Relaxed structures: YScAu2Ge2

Biaxial strain was applied to YScAu2Ge2 in the (0001) plane. Positive strain is tensile. The atoms and the rest of the lattice relaxed, so that the only stress is the imposed one.

YScAu2Ge2 (P3m1), relaxed in MS-B86bl (VASP):
{"group": "P3m1", "cell": {"a": 4.38, "c": 7.096}, "sites": [["Au", "1b", "1/3", "2/3", 0.3089], ["Au", "1c", "2/3", "1/3", 0.775], ["Ge", "1b", "1/3", "2/3", 0.6996], ["Ge", "1c", "2/3", "1/3", 0.2132], ["Sc", "1a", 0, 0, 0.4997], ["Y", "1a", 0, 0, 0.0003]]}

YScAu2Ge2 (P3m1), relaxed in HSE06 (our DFT code):
{"group": "P3m1", "cell": {"a": 4.382, "c": 7.106}, "sites": [["Au", "1b", "1/3", "2/3", 0.3106], ["Au", "1c", "2/3", "1/3", 0.7751], ["Ge", "1b", "1/3", "2/3", 0.6968], ["Ge", "1c", "2/3", "1/3", 0.2133], ["Sc", "1a", 0, 0, 0.4999], ["Y", "1a", 0, 0, 0.001]]}

YScAu2Ge2 (P3m1), -0.8% biaxial strain in the (0001) plane, relaxed in r2SCAN (our DFT code):
{"group": "P3m1", "cell": {"a": 4.339, "c": 7.209}, "sites": [["Au", "1b", "1/3", "2/3", 0.311], ["Au", "1c", "2/3", "1/3", 0.7734], ["Ge", "1b", "1/3", "2/3", 0.6958], ["Ge", "1c", "2/3", "1/3", 0.2154], ["Sc", "1a", 0, 0, 0.5], ["Y", "1a", 0, 0, 0.0011]]}

YScAu2Ge2 (P3m1), -0.8% biaxial strain in the (0001) plane, relaxed in PBEsol (our DFT code):
{"group": "P3m1", "cell": {"a": 4.325, "c": 7.058}, "sites": [["Au", "1b", "1/3", "2/3", 0.3094], ["Au", "1c", "2/3", "1/3", 0.7744], ["Ge", "1b", "1/3", "2/3", 0.6975], ["Ge", "1c", "2/3", "1/3", 0.2153], ["Sc", "1a", 0, 0, 0.4996], ["Y", "1a", 0, 0, 0.0005]]}

YScAu2Ge2 (P3m1), -0.8% biaxial strain in the (0001) plane, relaxed in rev-vdW-DF2 (VASP):
{"group": "P3m1", "cell": {"a": 4.366, "c": 7.114}, "sites": [["Au", "1b", "1/3", "2/3", 0.3096], ["Au", "1c", "2/3", "1/3", 0.7763], ["Ge", "1b", "1/3", "2/3", 0.6975], ["Ge", "1c", "2/3", "1/3", 0.2139], ["Sc", "1a", 0, 0, 0.4992], ["Y", "1a", 0, 0, 0.0002]]}

YScAu2Ge2 (P3m1), -0.8% biaxial strain in the (0001) plane, relaxed in MS-B86bl (VASP):
{"group": "P3m1", "cell": {"a": 4.344, "c": 7.142}, "sites": [["Au", "1b", "1/3", "2/3", 0.3087], ["Au", "1c", "2/3", "1/3", 0.7736], ["Ge", "1b", "1/3", "2/3", 0.6995], ["Ge", "1c", "2/3", "1/3", 0.2137], ["Sc", "1a", 0, 0, 0.5001], ["Y", "1a", 0, 0, 0.001]]}

YScAu2Ge2 (P3m1), -0.8% biaxial strain in the (0001) plane, relaxed in HSE06 (our DFT code):
{"group": "P3m1", "cell": {"a": 4.347, "c": 7.153}, "sites": [["Au", "1b", "1/3", "2/3", 0.3106], ["Au", "1c", "2/3", "1/3", 0.7737], ["Ge", "1b", "1/3", "2/3", 0.6964], ["Ge", "1c", "2/3", "1/3", 0.214], ["Sc", "1a", 0, 0, 0.5004], ["Y", "1a", 0, 0, 0.0016]]}

YScAu2Ge2 (P3m1), +0.8% biaxial strain in the (0001) plane, relaxed in r2SCAN (our DFT code):
{"group": "P3m1", "cell": {"a": 4.409, "c": 7.109}, "sites": [["Au", "1b", "1/3", "2/3", 0.3115], ["Au", "1c", "2/3", "1/3", 0.7767], ["Ge", "1b", "1/3", "2/3", 0.6963], ["Ge", "1c", "2/3", "1/3", 0.2136], ["Sc", "1a", 0, 0, 0.4988], ["Y", "1a", 0, 0, 0.9998]]}

YScAu2Ge2 (P3m1), +0.8% biaxial strain in the (0001) plane, relaxed in PBEsol (our DFT code):
{"group": "P3m1", "cell": {"a": 4.395, "c": 6.963}, "sites": [["Au", "1b", "1/3", "2/3", 0.3093], ["Au", "1c", "2/3", "1/3", 0.7769], ["Ge", "1b", "1/3", "2/3", 0.6987], ["Ge", "1c", "2/3", "1/3", 0.2142], ["Sc", "1a", 0, 0, 0.4984], ["Y", "1a", 0, 0, 0.9993]]}

YScAu2Ge2 (P3m1), +0.8% biaxial strain in the (0001) plane, relaxed in rev-vdW-DF2 (VASP):
{"group": "P3m1", "cell": {"a": 4.437, "c": 7.019}, "sites": [["Au", "1b", "1/3", "2/3", 0.3095], ["Au", "1c", "2/3", "1/3", 0.7785], ["Ge", "1b", "1/3", "2/3", 0.6988], ["Ge", "1c", "2/3", "1/3", 0.2131], ["Sc", "1a", 0, 0, 0.4979], ["Y", "1a", 0, 0, 0.9989]]}

YScAu2Ge2 (P3m1), +0.8% biaxial strain in the (0001) plane, relaxed in HSE06 (our DFT code):
{"group": "P3m1", "cell": {"a": 4.417, "c": 7.064}, "sites": [["Au", "1b", "1/3", "2/3", 0.3107], ["Au", "1c", "2/3", "1/3", 0.7767], ["Ge", "1b", "1/3", "2/3", 0.6971], ["Ge", "1c", "2/3", "1/3", 0.2126], ["Sc", "1a", 0, 0, 0.4992], ["Y", "1a", 0, 0, 0.0003]]}

YScAu2Ge2 (P3m1), +1.6% biaxial strain in the (0001) plane, relaxed in r2SCAN (our DFT code):
{"group": "P3m1", "cell": {"a": 4.444, "c": 7.065}, "sites": [["Au", "1b", "1/3", "2/3", 0.3118], ["Au", "1c", "2/3", "1/3", 0.7787], ["Ge", "1b", "1/3", "2/3", 0.6966], ["Ge", "1c", "2/3", "1/3", 0.2127], ["Sc", "1a", 0, 0, 0.498], ["Y", "1a", 0, 0, 0.999]]}

YScAu2Ge2 (P3m1), +1.6% biaxial strain in the (0001) plane, relaxed in PBEsol (our DFT code):
{"group": "P3m1", "cell": {"a": 4.43, "c": 6.921}, "sites": [["Au", "1b", "1/3", "2/3", 0.3094], ["Au", "1c", "2/3", "1/3", 0.7783], ["Ge", "1b", "1/3", "2/3", 0.6993], ["Ge", "1c", "2/3", "1/3", 0.2136], ["Sc", "1a", 0, 0, 0.4976], ["Y", "1a", 0, 0, 0.9985]]}

YScAu2Ge2 (P3m1), +1.6% biaxial strain in the (0001) plane, relaxed in rev-vdW-DF2 (VASP):
{"group": "P3m1", "cell": {"a": 4.472, "c": 6.977}, "sites": [["Au", "1b", "1/3", "2/3", 0.3095], ["Au", "1c", "2/3", "1/3", 0.7799], ["Ge", "1b", "1/3", "2/3", 0.6995], ["Ge", "1c", "2/3", "1/3", 0.2127], ["Sc", "1a", 0, 0, 0.4971], ["Y", "1a", 0, 0, 0.9981]]}

YScAu2Ge2 (P3m1), +1.6% biaxial strain in the (0001) plane, relaxed in MS-B86bl (VASP):
{"group": "P3m1", "cell": {"a": 4.45, "c": 7.015}, "sites": [["Au", "1b", "1/3", "2/3", 0.3098], ["Au", "1c", "2/3", "1/3", 0.7787], ["Ge", "1b", "1/3", "2/3", 0.6995], ["Ge", "1c", "2/3", "1/3", 0.2128], ["Sc", "1a", 0, 0, 0.4973], ["Y", "1a", 0, 0, 0.9986]]}

YScAu2Ge2 (P3m1), +1.6% biaxial strain in the (0001) plane, relaxed in HSE06 (our DFT code):
{"group": "P3m1", "cell": {"a": 4.452, "c": 7.025}, "sites": [["Au", "1b", "1/3", "2/3", 0.3109], ["Au", "1c", "2/3", "1/3", 0.7784], ["Ge", "1b", "1/3", "2/3", 0.6975], ["Ge", "1c", "2/3", "1/3", 0.212], ["Sc", "1a", 0, 0, 0.4984], ["Y", "1a", 0, 0, 0.9995]]}

YScAu2Ge2 (P3m1), +1.6% biaxial strain in the (0001) plane, other dimensions held, relaxed in r2SCAN (our DFT code):
{"group": "P3m1", "cell": {"a": 4.444, "c": 7.158}, "sites": [["Au", "1b", "1/3", "2/3", 0.3126], ["Au", "1c", "2/3", "1/3", 0.7778], ["Ge", "1b", "1/3", "2/3", 0.6959], ["Ge", "1c", "2/3", "1/3", 0.2131], ["Sc", "1a", 0, 0, 0.4981], ["Y", "1a", 0, 0, 0.9992]]}

YScAu2Ge2 (P3m1), +1.6% biaxial strain in the (0001) plane, other dimensions held, relaxed in PBEsol (our DFT code):
{"group": "P3m1", "cell": {"a": 4.43, "c": 7.009}, "sites": [["Au", "1b", "1/3", "2/3", 0.3103], ["Au", "1c", "2/3", "1/3", 0.7781], ["Ge", "1b", "1/3", "2/3", 0.6982], ["Ge", "1c", "2/3", "1/3", 0.2137], ["Sc", "1a", 0, 0, 0.4977], ["Y", "1a", 0, 0, 0.9986]]}

YScAu2Ge2 (P3m1), +1.6% biaxial strain in the (0001) plane, other dimensions held, relaxed in rev-vdW-DF2 (VASP):
{"group": "P3m1", "cell": {"a": 4.472, "c": 7.065}, "sites": [["Au", "1b", "1/3", "2/3", 0.3105], ["Au", "1c", "2/3", "1/3", 0.7799], ["Ge", "1b", "1/3", "2/3", 0.6984], ["Ge", "1c", "2/3", "1/3", 0.2126], ["Sc", "1a", 0, 0, 0.4971], ["Y", "1a", 0, 0, 0.9982]]}

YScAu2Ge2 (P3m1), +1.6% biaxial strain in the (0001) plane, other dimensions held, relaxed in MS-B86bl (VASP):
{"group": "P3m1", "cell": {"a": 4.45, "c": 7.096}, "sites": [["Au", "1b", "1/3", "2/3", 0.3101], ["Au", "1c", "2/3", "1/3", 0.7774], ["Ge", "1b", "1/3", "2/3", 0.6991], ["Ge", "1c", "2/3", "1/3", 0.2131], ["Sc", "1a", 0, 0, 0.4982], ["Y", "1a", 0, 0, 0.9989]]}

YScAu2Ge2 (P3m1), +1.6% biaxial strain in the (0001) plane, other dimensions held, relaxed in HSE06 (our DFT code):
{"group": "P3m1", "cell": {"a": 4.452, "c": 7.106}, "sites": [["Au", "1b", "1/3", "2/3", 0.3117], ["Au", "1c", "2/3", "1/3", 0.7776], ["Ge", "1b", "1/3", "2/3", 0.6967], ["Ge", "1c", "2/3", "1/3", 0.2122], ["Sc", "1a", 0, 0, 0.4986], ["Y", "1a", 0, 0, 0.9998]]}
